Relaxed structures: BaPbHf2O6

In BaPbHf2O6, every Hf atom was replaced by Ti, Zr, Nb or Sn. Each began in the structure of BaPbHf2O6, and the atoms and the lattice relaxed within its symmetry.

BaPbTi2O6 (P4/mmm), held on the lattice of BaPbHf2O6, relaxed in PBEsol (VASP):
{"group": "P4/mmm", "cell": {"a": 4.127, "c": 8.251}, "sites": [["Ba", "1a", 0, 0, 0], ["O", "1c", 0.5, 0.5, 0], ["O", "1d", 0.5, 0.5, 0.5], ["O", "4i", 0, 0.5, 0.254], ["Pb", "1b", 0, 0, 0.5], ["Ti", "2h", 0.5, 0.5, 0.2547]]}
